Relaxed structures from a DFT study of interstitial Co in SiC (F-43m)

They can include metastable forms and reference structures, such as a clean host or a free molecule. Learned potentials proposed many of the starting structures, and made any amorphous part.

A periodic cell (C72CoSi72, atomic moments summing to 0.9 μB), relaxed in r2SCAN:
145
Lattice="-8.7134 -6.535 6.535 -8.7134 -6.535 -6.535 8.7134 -6.535 6.535" pbc="T T T"
C -9.811 -7.621 -5.437
Si -8.721 -8.711 -4.348
Si -6.535 -6.526 -4.347
C -9.803 -9.802 -3.263
C -7.623 -7.624 -3.267
C -5.445 -5.44 -3.262
Si -13.06 -10.881 -2.183
Si -10.892 -8.712 -2.177
Si -6.536 -8.715 -2.178
Si -8.712 -6.535 -2.178
Si -4.358 -6.535 -2.179
C -14.143 -11.952 -1.077
C -11.98 -9.797 -1.091
C -7.623 -9.804 -1.089
C -3.268 -9.8 -1.091
C -9.802 -7.625 -1.092
C -5.448 -7.623 -1.091
C -3.269 -5.448 -1.091
Si -13.069 -13.068 0.003
Si -0.016 -13.048 0.024
Si -10.897 -10.893 -0.007
Si -6.538 -10.902 -0.007
Si -2.185 -10.887 0.001
Si -8.72 -8.718 -0.008
Si -4.352 -8.709 -0.007
Si 0.002 -8.712 0
Si -6.532 -6.525 -0.009
Si -2.173 -6.534 -0.005
Si -4.354 -4.351 -0.005
Si 0.002 -4.357 0.002
Si -2.185 -2.173 0.008
C -14.141 -14.147 1.119
C -11.982 -11.98 1.09
C -7.627 -11.999 1.072
C -3.27 -11.98 1.09
C 1.091 -11.968 1.101
C -9.812 -9.807 1.078
C -5.439 -9.81 1.076
C -1.087 -9.801 1.086
C -7.633 -7.612 1.072
C -3.259 -7.622 1.077
C 1.089 -7.627 1.094
C -5.443 -5.437 1.078
C -1.088 -5.446 1.088
C -3.268 -3.266 1.091
C 1.077 -3.285 1.115
Si -8.734 -10.924 2.145
Si -6.547 -8.716 2.107
Si -13.059 -15.253 2.19
Si -10.897 -13.077 2.177
Si -6.537 -13.077 2.17
Si -2.185 -13.069 2.183
Si -13.071 -10.89 2.179
Si -4.357 -10.892 2.179
Si -0.002 -10.886 2.184
Si -10.901 -8.719 2.167
Si -2.174 -8.711 2.169
Si 2.179 -8.711 2.184
Si -8.712 -6.533 2.178
Si -4.341 -6.522 2.159
Si -0.001 -6.536 2.18
Si -2.175 -4.353 2.177
Si 2.182 -4.371 2.19
C -7.683 -9.881 3.19
C -5.374 -7.575 3.236
C -9.803 -16.333 3.269
C -11.979 -14.16 3.273
C -7.624 -14.16 3.266
C -3.269 -14.162 3.27
C -9.812 -11.992 3.262
C -5.437 -11.995 3.26
C -1.087 -11.984 3.268
C -11.98 -9.803 3.267
C -3.249 -9.816 3.255
C 1.088 -9.8 3.269
C -9.822 -7.612 3.257
C -1.092 -7.625 3.266
C 3.27 -7.626 3.271
C 1.09 -5.453 3.273
C -3.261 -5.438 3.263
C 3.268 -3.27 3.27
Si -8.804 -8.753 4.312
Si -6.531 -6.435 4.345
Si -8.722 -17.417 4.361
Si -10.892 -15.247 4.358
Si -6.535 -15.248 4.355
Si -8.719 -13.077 4.352
Si -4.351 -13.077 4.362
Si -6.543 -10.961 4.354
Si -10.9 -10.902 4.351
Si -2.174 -10.902 4.36
Si 2.179 -10.886 4.357
Co -6.613 -8.691 4.365
Si -4.273 -8.716 4.355
Si -0.002 -8.715 4.355
Si 4.359 -8.713 4.357
Si -2.174 -6.528 4.353
Si 2.179 -6.541 4.358
Si 0.001 -4.358 4.357
Si 4.356 -4.357 4.359
C -7.623 -16.336 5.447
C -9.801 -14.161 5.445
C -5.448 -14.161 5.447
C 1.089 -11.976 5.441
C -1.091 -9.804 5.446
C 3.27 -9.8 5.443
C 1.088 -7.63 5.441
C 5.447 -7.623 5.447
C 3.268 -5.451 5.444
C -1.088 -5.445 5.443
C -9.81 -18.507 5.451
C -7.632 -11.996 5.457
C -3.26 -11.992 5.45
C -9.82 -9.811 5.456
C -5.38 -9.832 5.5
C -3.249 -7.612 5.459
C -7.622 -7.544 5.542
Si -6.535 -17.416 6.544
Si -4.358 -15.248 6.535
Si -6.532 -13.077 6.545
Si -2.174 -13.075 6.537
Si 0 -10.891 6.534
Si -2.174 -8.717 6.543
Si 2.179 -8.713 6.53
Si -0.002 -6.545 6.526
Si 4.357 -6.536 6.535
Si -4.342 -10.908 6.551
Si -6.53 -8.722 6.639
C -5.445 -16.332 7.63
C -3.269 -14.161 7.622
C -5.443 -11.992 7.634
C -1.088 -11.981 7.625
C -3.259 -9.806 7.634
C 1.089 -9.798 7.618
C -1.088 -7.627 7.625
C 3.268 -7.627 7.62
Si -4.353 -13.075 8.719
Si -2.174 -10.893 8.718
Si 2.181 -10.882 8.7
Si 0.001 -8.713 8.712
Si 4.356 -8.713 8.713
C -3.268 -11.979 9.805
C 1.076 -11.957 9.787
C 3.267 -9.801 9.8
Si -2.185 -13.061 10.898

A periodic cell (C72CoSi72, charge +2, atomic moments summing to 0.9 μB), relaxed in r2SCAN:
145
Lattice="-8.7134 -6.535 6.535 -8.7134 -6.535 -6.535 8.7134 -6.535 6.535" pbc="T T T"
Si -8.711 -6.532 -6.53
Si -8.712 -8.716 -4.351
Si -6.538 -6.525 -4.349
C -7.628 -7.619 -3.269
C -5.446 -5.437 -3.267
Si -13.074 -10.89 -2.176
Si -10.901 -8.713 -2.183
Si -6.535 -8.707 -2.186
Si -4.354 -6.525 -2.185
C -9.793 -11.968 -1.086
C -11.982 -9.801 -1.089
C -7.627 -9.795 -1.099
C -3.265 -9.809 -1.098
C -9.818 -7.617 -1.103
C -5.447 -7.615 -1.097
C -3.265 -5.442 -1.091
Si -13.074 -13.037 0.037
Si -10.891 -10.886 0.001
Si -6.548 -10.904 -0.029
Si -2.151 -10.891 -0.036
Si -8.741 -8.713 -0.036
Si -4.346 -8.701 -0.029
Si -0.002 -8.718 0.002
Si -6.532 -6.502 -0.036
Si -2.181 -6.531 -0.006
Si -4.356 -4.353 -0.005
Si -0.027 -4.354 0.036
Si -2.178 -2.182 -0.002
C -3.212 -12.04 1.025
C -5.447 -9.802 1.048
C -7.681 -7.564 1.025
C -14.158 -14.15 1.099
C -9.788 -14.152 1.103
C -5.448 -14.152 1.088
C -11.973 -11.965 1.103
C -7.623 -11.979 1.077
C 1.087 -11.978 1.091
C -9.792 -9.797 1.09
C -1.101 -9.807 1.091
C -3.272 -7.625 1.076
C 1.081 -7.638 1.102
C -1.105 -5.451 1.102
C -5.447 -5.449 1.088
C -3.27 -3.266 1.088
C 1.088 -3.272 1.097
C -1.079 -1.101 1.085
Si -4.255 -10.998 2.032
Si -6.637 -8.605 2.032
Si -13.07 -15.242 2.187
Si -8.705 -15.249 2.182
Si -10.888 -13.066 2.184
Si -6.551 -13.065 2.163
Si -2.156 -13.098 2.177
Si -13.069 -10.882 2.185
Si -8.708 -10.906 2.162
Si -0.002 -10.89 2.178
Si -10.89 -8.713 2.179
Si -2.188 -8.698 2.161
Si 2.176 -8.721 2.184
Si -4.342 -6.536 2.16
Si -0.005 -6.538 2.182
Si -2.189 -4.354 2.182
Si 2.178 -4.361 2.185
C -11.977 -14.154 3.27
C -7.617 -14.152 3.273
C -3.276 -14.152 3.262
C -9.79 -11.976 3.273
C -5.445 -11.952 3.268
C -1.102 -11.976 3.263
C -11.973 -9.801 3.268
C -7.59 -9.802 3.267
Co -5.446 -9.801 3.268
C -3.303 -9.802 3.268
C 1.08 -9.801 3.267
C -5.446 -7.651 3.267
C -9.79 -7.628 3.264
C -1.104 -7.628 3.27
C 3.266 -7.63 3.267
C -3.276 -5.451 3.272
C 1.084 -5.449 3.267
C -1.096 -3.266 3.266
C 3.267 -3.267 3.268
Si 4.357 -8.721 4.35
Si 2.174 -6.542 4.349
Si 0 -4.352 4.35
Si 4.357 -4.362 4.348
Si -10.893 -15.251 4.351
Si -6.532 -15.249 4.359
Si -8.737 -13.098 4.358
Si -4.343 -13.068 4.374
Si -0.004 -13.065 4.352
Si -10.89 -10.89 4.357
Si -2.186 -10.907 4.373
Si 2.176 -10.882 4.35
Si -8.706 -8.697 4.374
Si -0.003 -8.713 4.355
Si -6.548 -6.535 4.373
Si -2.156 -6.506 4.357
Si -6.637 -10.998 4.503
Si -4.255 -8.605 4.503
C -7.623 -16.338 5.447
C -5.447 -14.154 5.447
C 1.081 -11.965 5.433
C -9.792 -9.806 5.445
C -1.101 -9.797 5.444
C 3.266 -9.8 5.445
C 1.085 -7.625 5.443
C 5.452 -7.638 5.432
C 3.267 -5.453 5.436
C -5.445 -5.45 5.447
C -9.813 -14.171 5.45
C -7.681 -12.039 5.511
C -3.272 -11.979 5.457
C -5.446 -9.802 5.486
C -7.619 -7.624 5.456
C -3.212 -7.564 5.511
Si -6.537 -17.423 6.54
Si -4.354 -15.251 6.539
Si -2.18 -13.072 6.541
Si -0.002 -10.885 6.533
Si 2.174 -8.714 6.53
Si 4.351 -6.566 6.499
Si 0 -6.537 6.529
Si -6.531 -13.101 6.571
Si -4.345 -10.903 6.563
Si -6.545 -8.699 6.563
Si -2.152 -8.714 6.571
C -5.446 -16.337 7.625
C -3.265 -14.161 7.626
C -5.447 -11.987 7.633
C -1.1 -11.968 7.62
C -3.266 -9.795 7.634
C 1.09 -9.8 7.623
Si -4.354 -13.078 8.72
Si -0.024 -13.041 8.713
Si -2.179 -10.887 8.72
Si 2.181 -10.89 8.71
Si 4.351 -8.712 8.71
C -3.264 -11.985 9.801
C 1.097 -11.986 9.797
C -1.083 -9.802 9.803
C 3.267 -9.802 9.802
Si -2.175 -13.073 10.887
Si 0.009 -10.89 10.888
C -1.074 -11.987 11.967

A periodic cell (C36CoSi36, charge +2, atomic moments summing to 1 μB), relaxed in r2SCAN:
73
Lattice="0 -4.3567 8.7134 8.7134 0 4.3567 -4.3567 8.7134 0" pbc="T T T"
Si 0.012 0.006 0.032
C 1.1 1.078 1.119
C -1.082 3.255 1.118
Si 2.185 -0.003 2.216
Si 0.004 2.149 2.183
Si -2.189 4.341 2.18
Si 2.195 4.352 2.199
Si 0.017 6.532 2.202
C 1.103 -1.094 3.298
C -1.07 1.086 3.298
C 3.278 1.089 3.29
C 1.113 3.239 3.268
C 3.281 5.438 3.292
C -1.1 5.452 3.27
C 1.094 7.634 3.284
Si -0.1 4.236 4.201
Si 2.244 6.59 4.334
Si 0.008 -0.017 4.381
Si 4.369 0.011 4.377
Si 2.192 2.163 4.385
Si 6.546 2.17 4.38
Si 4.381 4.353 4.374
Si -2.172 6.537 4.388
C 3.258 -1.059 5.462
C 1.098 1.08 5.468
C 5.465 1.078 5.471
C -1.135 3.22 5.474
C 3.31 3.239 5.461
C 5.449 5.443 5.468
C -3.262 5.454 5.475
C 1.181 5.604 5.478
C 3.292 7.637 5.487
Co 0.18 4.446 6.348
Si 0.004 -2.174 6.57
Si 4.32 -2.022 6.614
Si 2.177 0.005 6.571
Si 6.552 0.005 6.561
Si -0.001 2.072 6.568
Si 4.387 2.147 6.565
Si -2.259 4.349 6.569
Si 2.361 4.271 6.64
Si 4.383 6.541 6.559
C 1.1 -1.093 7.655
C 5.472 -1.055 7.679
C -1.09 1.067 7.668
C 3.275 1.086 7.657
C 1.108 3.239 7.699
C -3.274 3.255 7.665
C 5.459 3.259 7.655
C -1.086 5.455 7.677
C 3.31 5.46 7.672
Si 6.517 2.133 8.725
Si -2.17 2.173 8.746
Si 2.171 -2.177 8.759
Si 6.548 -2.175 8.751
Si 0.008 -0.017 8.752
Si 4.359 0.006 8.762
Si 2.196 2.145 8.77
Si 4.383 4.345 8.756
Si 0.013 4.356 8.833
C 5.465 -3.258 9.842
C 3.278 -1.096 9.829
C 7.636 -1.092 9.834
C 1.095 1.075 9.839
C 5.454 1.085 9.842
C -1.088 3.256 9.843
C 3.276 3.266 9.829
Si 4.367 -2.175 10.927
Si 6.538 -0.017 10.921
Si 4.365 2.169 10.919
Si 2.2 4.365 10.922
C 7.641 -3.271 12.011
C 5.456 -1.097 12.01

A periodic cell (C36CoSi36, charge +3), relaxed in HSE06:
73
Lattice="0 -4.3567 8.7134 8.7134 0 4.3567 -4.3567 8.7134 0" pbc="T T T"
C 1.078 1.075 1.09
C -1.103 3.256 1.077
Si 2.196 -0.016 2.136
Si -2.182 4.378 2.132
Si 0.01 2.19 2.169
Si -0.001 6.522 2.168
C 1.148 -1.171 3.192
C 1.087 3.263 3.243
C 3.259 5.438 3.25
C -1.097 1.077 3.308
C 3.237 1.062 3.269
C -1.09 5.414 3.255
C 1.076 7.616 3.256
Si 0.123 -0.143 4.212
Si 2.153 2.184 4.321
Si 0.015 4.338 4.324
Si 2.16 6.532 4.341
Si 4.346 -0.019 4.351
Si 8.696 0.004 4.354
Si 6.528 2.135 4.381
Si 4.305 4.348 4.364
Si -2.153 6.492 4.351
C 3.245 -1.097 5.435
Co -1.099 1.079 5.436
C 1.025 1.077 5.439
C -1.099 3.205 5.437
C 3.218 3.255 5.439
C -3.277 5.438 5.433
C 1.069 5.433 5.433
C 5.437 5.436 5.398
C 3.254 7.625 5.442
C 5.433 1.069 5.458
Si 2.166 -0.033 6.547
Si 6.5 -0.035 6.535
Si 4.31 2.163 6.496
Si -2.209 4.347 6.547
Si 2.184 4.388 6.526
Si -0.025 6.518 6.519
Si 4.345 6.511 6.486
Si 0.009 -2.185 6.55
Si 0.124 2.302 6.659
C 5.367 3.327 7.544
C 1.087 -1.108 7.624
C 5.42 -1.108 7.609
C -1.095 1.081 7.559
C 3.255 1.084 7.616
C -3.284 3.272 7.623
C -1.098 5.425 7.614
C 3.259 5.473 7.616
C 1.149 3.326 7.681
Si 6.39 2.302 8.57
Si 2.175 -2.195 8.711
Si 6.498 -2.173 8.69
Si 0.013 -0.029 8.702
Si 4.346 -0.031 8.684
Si -2.203 2.195 8.689
Si 2.201 2.166 8.739
Si -0.003 4.379 8.732
Si 4.317 4.385 8.709
C 5.445 -3.26 9.812
C 3.27 -1.097 9.795
C 7.615 -1.045 9.795
C 1.077 1.081 9.781
C 5.485 1.08 9.793
C -1.081 3.246 9.772
C 3.278 3.262 9.802
Si 4.315 -2.215 10.889
Si 2.175 -0.001 10.869
Si 4.354 2.193 10.907
Si 2.171 4.348 10.893
Si 6.389 -0.142 11.015
C 7.611 -3.267 11.969
C 5.369 -1.166 12.043

A periodic cell (C36CoSi36, charge +2, net moment 1 μB), relaxed in HSE06:
73
Lattice="0 -4.3567 8.7134 8.7134 0 4.3567 -4.3567 8.7134 0" pbc="T T T"
C 1.085 1.075 1.074
C -1.105 3.256 1.077
Si 2.193 -0.009 2.139
Si 0.002 2.176 2.147
Si -2.185 4.372 2.137
Si 0.001 6.523 2.173
C 1.14 -1.161 3.195
C -1.101 1.076 3.225
C 1.08 3.253 3.239
C 3.236 1.068 3.265
C -1.091 5.416 3.256
C 3.262 5.434 3.251
C 1.077 7.617 3.258
Si 0.1 -0.115 4.2
Si 4.34 -0.016 4.346
Si 2.148 2.178 4.329
Si 0.009 4.33 4.329
Si -2.16 6.497 4.349
Si 2.163 6.526 4.337
Si 6.526 2.14 4.376
Si 4.31 4.349 4.367
C 3.246 -1.098 5.434
Co -1.1 1.08 5.437
C 1.04 1.079 5.44
C 5.422 1.071 5.443
C -1.099 3.209 5.434
C 3.218 3.258 5.439
C -3.276 5.438 5.435
C 1.072 5.431 5.431
C 5.429 5.435 5.415
C 3.255 7.614 5.427
Si 0.005 -2.177 6.543
Si 2.162 -0.025 6.54
Si 6.509 -0.026 6.508
Si 4.309 2.163 6.497
Si -2.201 4.339 6.539
Si 2.179 4.383 6.53
Si -0.018 6.521 6.517
Si 4.341 6.512 6.492
Si 0.102 2.275 6.675
C 5.369 3.32 7.55
C 1.082 -1.099 7.626
C 5.428 -1.101 7.603
C -1.096 1.08 7.644
C 3.254 1.082 7.617
C -3.274 3.26 7.624
C -1.094 5.427 7.609
C 3.255 5.47 7.62
C 1.142 3.32 7.683
Si 6.412 2.273 8.554
Si 2.175 -2.193 8.701
Si 6.504 -2.164 8.698
Si 0.005 -0.018 8.722
Si 4.351 -0.024 8.689
Si -2.193 2.186 8.715
Si 2.2 2.166 8.741
Si -0.004 4.379 8.733
Si 4.321 4.38 8.71
C 5.444 -3.257 9.811
C 3.268 -1.1 9.792
C 7.616 -1.048 9.796
C 1.087 1.081 9.796
C 5.47 1.077 9.793
C -1.08 3.256 9.788
C 3.278 3.262 9.806
Si 4.318 -2.209 10.889
Si 2.176 -0.009 10.875
Si 4.36 2.183 10.901
Si 2.172 4.35 10.891
Si 6.413 -0.112 11.032
C 7.613 -3.267 11.969
C 5.372 -1.158 12.038
Si 4.346 4.353 13.059

A periodic cell (C36CoSi36, charge +1, net moment 2 μB), relaxed in HSE06:
73
Lattice="0 -4.3567 8.7134 8.7134 0 4.3567 -4.3567 8.7134 0" pbc="T T T"
C 1.086 1.085 1.081
C -1.091 3.253 1.082
Si 2.172 0.004 2.177
Si 0.002 2.17 2.167
Si -2.175 4.34 2.176
Si 0.015 6.526 2.181
C 1.082 -1.093 3.248
C -1.084 1.067 3.241
C 1.088 3.251 3.248
C 3.265 1.08 3.258
C -1.089 5.439 3.253
C 3.232 5.42 3.269
C 1.09 7.619 3.264
Si -0.003 -0.011 4.342
Si 4.351 -0.007 4.347
Si 2.182 2.171 4.337
Si 4.35 4.348 4.345
Si 0.019 4.354 4.323
Si -2.179 6.543 4.326
Si 8.672 0.022 4.379
Si 6.526 2.168 4.357
Si 2.166 6.532 4.355
C 3.266 -1.103 5.429
C 1.098 1.068 5.42
C 5.438 1.077 5.438
C -1.051 3.283 5.39
C 3.261 3.261 5.429
C 1.085 5.435 5.431
C -3.286 5.466 5.412
C 3.256 7.612 5.443
C 5.427 5.42 5.464
Si -0.008 -2.182 6.528
Si 2.178 -0.021 6.518
Si 6.522 -0.015 6.523
Si 0.086 2.167 6.52
Si 4.339 2.163 6.514
Si 2.18 4.354 6.517
Si -2.14 4.493 6.479
Si 0.009 6.533 6.514
Si 4.342 6.529 6.537
Co -2.293 2.262 6.626
C 1.093 -1.111 7.612
C 5.442 -1.105 7.606
C -1.043 1.035 7.64
C 3.256 1.072 7.605
C 1.095 3.27 7.616
C 5.426 3.261 7.599
C 3.259 5.434 7.615
C -1.074 5.464 7.625
C -3.327 3.322 7.669
Si 6.524 2.162 8.61
Si 2.174 -2.185 8.711
Si 6.523 -2.195 8.696
Si 0.017 -0.033 8.711
Si 4.339 -0.032 8.679
Si 2.165 2.161 8.691
Si 4.35 4.348 8.698
Si -0.001 4.35 8.703
Si -2.135 2.126 8.849
C 5.41 1.031 9.739
C 5.435 -3.273 9.791
C 3.26 -1.099 9.789
C 7.624 -1.11 9.779
C 1.088 1.076 9.792
C -1.074 3.274 9.822
C 3.23 3.275 9.773
Si 4.204 2.124 10.831
Si 4.341 -2.191 10.877
Si 6.525 -0.1 10.88
Si 2.165 -0.025 10.876
Si 2.16 4.36 10.886
C 7.611 -3.267 11.97
C 5.427 -1.114 11.981

A periodic cell (C36CoSi36, net moment 1 μB), relaxed in HSE06:
73
Lattice="0 -4.3567 8.7134 8.7134 0 4.3567 -4.3567 8.7134 0" pbc="T T T"
C 1.083 1.087 1.087
C -1.093 3.252 1.088
Si 2.172 0.001 2.173
Si -0.001 2.17 2.172
Si -2.18 4.345 2.171
Si 0.01 6.53 2.175
C -1.093 1.072 3.245
C -1.091 5.442 3.248
C 1.08 -1.092 3.252
C 3.265 1.082 3.257
C 1.087 3.257 3.251
C 3.246 5.429 3.262
C 1.093 7.619 3.263
Si -0.011 -0.006 4.346
Si 4.352 -0.008 4.346
Si 2.178 2.172 4.337
Si 0.01 4.358 4.333
Si 4.353 4.352 4.344
Si -2.182 6.535 4.331
Si 8.693 0.01 4.368
Si 6.525 2.17 4.356
Si 2.174 6.531 4.352
C 3.266 -1.105 5.428
C 1.1 1.065 5.417
C 5.437 1.078 5.44
C -1.026 3.3 5.41
C 3.259 3.262 5.429
C 1.09 5.44 5.43
C -3.286 5.457 5.416
C 3.255 7.617 5.439
C 5.426 5.424 5.455
Si -0.01 -2.185 6.528
Si 2.171 -0.025 6.516
Si 6.523 -0.015 6.523
Co -2.262 2.194 6.534
Si 0.078 2.163 6.519
Si 4.338 2.165 6.517
Si -2.185 4.448 6.518
Si 2.178 4.355 6.521
Si 0.004 6.525 6.514
Si 4.343 6.531 6.531
C 1.087 -1.11 7.616
C 5.439 -1.11 7.6
C 3.246 1.072 7.6
C 1.096 3.271 7.62
C 5.428 3.262 7.602
C 3.263 5.435 7.615
C -1.077 5.46 7.62
C -1.029 1.052 7.66
C -3.275 3.335 7.7
Si 6.511 2.159 8.64
Si 2.171 -2.192 8.709
Si 6.525 -2.191 8.696
Si 0.007 -0.021 8.714
Si 4.328 -0.04 8.672
Si 2.167 2.164 8.697
Si 4.352 4.345 8.705
Si -0.005 4.352 8.703
Si -2.182 2.169 8.803
C 5.374 1.002 9.716
C 5.439 -3.272 9.792
C 3.253 -1.106 9.79
C 7.621 -1.108 9.784
C 1.091 1.077 9.799
C -1.074 3.272 9.819
C 3.243 3.267 9.784
Si 4.267 2.135 10.841
Si 4.345 -2.189 10.877
Si 6.518 -0.069 10.875
Si 2.17 -0.02 10.879
Si 2.168 4.359 10.885
C 7.609 -3.268 11.976
C 5.431 -1.108 11.979

A periodic cell (C36CoSi36, charge +3), relaxed in DD-RSH-CAM:
73
Lattice="0 -4.3567 8.7134 8.7134 0 4.3567 -4.3567 8.7134 0" pbc="T T T"
C 1.077 1.075 1.09
C -1.103 3.256 1.077
Si 2.197 -0.016 2.135
Si -2.182 4.379 2.13
Si 0.009 2.189 2.17
Si -0.001 6.521 2.168
C 1.151 -1.174 3.189
C 1.088 3.263 3.242
C 3.26 5.438 3.249
C -1.097 1.077 3.313
C 3.237 1.062 3.269
C -1.089 5.413 3.256
C 1.076 7.616 3.256
Si 0.128 -0.148 4.208
Si 2.151 2.183 4.321
Si 0.015 4.336 4.325
Si 2.16 6.532 4.341
Si 4.346 -0.019 4.351
Si 8.696 0.004 4.354
Si 6.529 2.134 4.382
Si 4.304 4.348 4.364
Si -2.152 6.49 4.351
C 3.244 -1.097 5.434
Co -1.099 1.078 5.436
C 1.02 1.077 5.438
C -1.099 3.2 5.437
C 3.217 3.254 5.439
C -3.278 5.438 5.433
C 1.069 5.433 5.433
C 5.437 5.436 5.397
C 3.253 7.625 5.442
C 5.433 1.068 5.459
Si 0.008 -2.184 6.549
Si 2.164 -0.032 6.546
Si 6.502 -0.034 6.537
Si 4.309 2.163 6.495
Si -2.209 4.347 6.546
Si 2.185 4.389 6.526
Si -0.025 6.519 6.519
Si 4.345 6.51 6.485
Si 0.129 2.307 6.664
C 5.363 3.33 7.541
C 1.087 -1.108 7.624
C 5.42 -1.108 7.609
C -1.096 1.081 7.555
C 3.255 1.084 7.616
C -3.284 3.272 7.623
C -1.098 5.425 7.614
C 3.259 5.474 7.616
C 1.153 3.329 7.685
Si 6.386 2.307 8.565
Si 2.175 -2.195 8.711
Si 6.499 -2.171 8.691
Si 0.012 -0.028 8.7
Si 4.348 -0.03 8.685
Si -2.202 2.194 8.687
Si 2.203 2.166 8.74
Si -0.003 4.38 8.733
Si 4.316 4.386 8.71
C 5.445 -3.259 9.813
C 3.27 -1.097 9.795
C 7.615 -1.04 9.795
C 1.077 1.081 9.781
C 5.491 1.08 9.793
C -1.08 3.245 9.772
C 3.279 3.261 9.803
Si 4.314 -2.216 10.889
Si 2.175 -0.001 10.868
Si 4.356 2.192 10.907
Si 2.171 4.348 10.893
Si 6.385 -0.147 11.02
C 7.611 -3.266 11.969
C 5.366 -1.17 12.046

A periodic cell (C36CoSi36, charge +2, net moment 1 μB), relaxed in DD-RSH-CAM:
73
Lattice="0 -4.3567 8.7134 8.7134 0 4.3567 -4.3567 8.7134 0" pbc="T T T"
C 1.085 1.075 1.073
C -1.105 3.256 1.077
Si 2.194 -0.009 2.138
Si 0.002 2.176 2.147
Si -2.185 4.373 2.137
Si 0.001 6.523 2.173
C 1.142 -1.164 3.191
C -1.101 1.076 3.224
C 1.08 3.253 3.24
C 3.236 1.067 3.265
C -1.09 5.415 3.256
C 3.262 5.434 3.251
C 1.078 7.617 3.258
Si 0.105 -0.118 4.197
Si 4.34 -0.016 4.346
Si 2.148 2.178 4.33
Si 0.009 4.33 4.33
Si -2.159 6.496 4.349
Si 2.163 6.526 4.338
Si 6.526 2.139 4.377
Si 4.309 4.35 4.368
C 3.247 -1.098 5.434
Co -1.1 1.08 5.437
C 1.042 1.08 5.44
C 5.421 1.07 5.444
C -1.099 3.209 5.434
C 3.218 3.258 5.439
C -3.276 5.438 5.434
C 1.072 5.431 5.431
C 5.429 5.436 5.414
C 3.254 7.614 5.427
Si 0.004 -2.177 6.542
Si 2.162 -0.024 6.539
Si 6.509 -0.027 6.508
Si 4.308 2.163 6.496
Si -2.2 4.339 6.538
Si 2.18 4.384 6.529
Si -0.018 6.522 6.518
Si 4.341 6.511 6.491
Si 0.106 2.279 6.679
C 5.366 3.322 7.547
C 1.082 -1.099 7.625
C 5.428 -1.1 7.604
C -1.096 1.08 7.645
C 3.254 1.082 7.617
C -3.274 3.261 7.623
C -1.094 5.427 7.609
C 3.255 5.471 7.62
C 1.145 3.323 7.686
Si 6.407 2.277 8.55
Si 2.175 -2.193 8.701
Si 6.505 -2.164 8.699
Si 0.005 -0.018 8.722
Si 4.35 -0.024 8.69
Si -2.193 2.187 8.714
Si 2.201 2.166 8.742
Si -0.004 4.38 8.734
Si 4.32 4.381 8.71
C 5.444 -3.257 9.812
C 3.267 -1.1 9.792
C 7.615 -1.049 9.796
C 1.087 1.081 9.796
C 5.468 1.078 9.793
C -1.08 3.256 9.788
C 3.278 3.263 9.806
Si 4.317 -2.209 10.889
Si 2.176 -0.009 10.875
Si 4.359 2.182 10.9
Si 2.172 4.35 10.892
Si 6.408 -0.116 11.036
C 7.613 -3.267 11.969
C 5.369 -1.161 12.041
Si 4.346 4.353 13.058

A periodic cell (C36CoSi36, charge +1, net moment 2 μB), relaxed in DD-RSH-CAM:
73
Lattice="0 -4.3567 8.7134 8.7134 0 4.3567 -4.3567 8.7134 0" pbc="T T T"
C 1.085 1.085 1.081
C -1.092 3.251 1.084
Si 2.172 0.006 2.176
Si 0.003 2.17 2.167
Si -2.174 4.338 2.178
Si 0.018 6.527 2.182
C 1.083 -1.092 3.246
C -1.083 1.065 3.239
C 1.087 3.251 3.25
C 3.266 1.08 3.257
C -1.089 5.441 3.252
C 3.229 5.416 3.27
C 1.092 7.62 3.265
Si -0.002 -0.012 4.34
Si 4.352 -0.007 4.347
Si 2.182 2.171 4.336
Si 4.349 4.346 4.346
Si 0.02 4.36 4.322
Si -2.178 6.544 4.325
Si 8.676 0.02 4.377
Si 6.527 2.167 4.357
Si 2.168 6.533 4.356
C 3.267 -1.103 5.428
C 1.1 1.066 5.417
C 5.438 1.077 5.438
C -1.05 3.293 5.388
C 3.261 3.259 5.43
C 1.087 5.437 5.431
C -3.287 5.469 5.407
C 3.257 7.613 5.442
C 5.426 5.415 5.468
Si -0.008 -2.183 6.529
Si 2.177 -0.023 6.518
Si 6.523 -0.016 6.521
Si 0.088 2.164 6.516
Si 4.339 2.162 6.514
Si 2.18 4.354 6.516
Si -2.148 4.503 6.487
Si 0.011 6.536 6.513
Si 4.342 6.53 6.535
Co -2.286 2.256 6.619
C 1.093 -1.11 7.613
C 5.442 -1.104 7.606
C -1.042 1.032 7.65
C 3.254 1.072 7.603
C 1.092 3.269 7.613
C 5.427 3.258 7.601
C 3.259 5.433 7.613
C -1.07 5.468 7.625
C -3.327 3.321 7.669
Si 6.528 2.157 8.608
Si 2.173 -2.185 8.712
Si 6.524 -2.195 8.694
Si 0.019 -0.036 8.717
Si 4.334 -0.035 8.676
Si 2.163 2.16 8.689
Si 4.349 4.349 8.696
Si -0.001 4.352 8.703
Si -2.143 2.134 8.86
C 5.399 1.028 9.738
C 5.436 -3.273 9.791
C 3.258 -1.101 9.79
C 7.626 -1.113 9.776
C 1.089 1.076 9.794
C -1.069 3.275 9.826
C 3.226 3.276 9.768
Si 4.193 2.132 10.839
Si 4.342 -2.191 10.877
Si 6.529 -0.104 10.876
Si 2.164 -0.027 10.877
Si 2.161 4.361 10.886
C 7.611 -3.268 11.971
C 5.428 -1.113 11.98
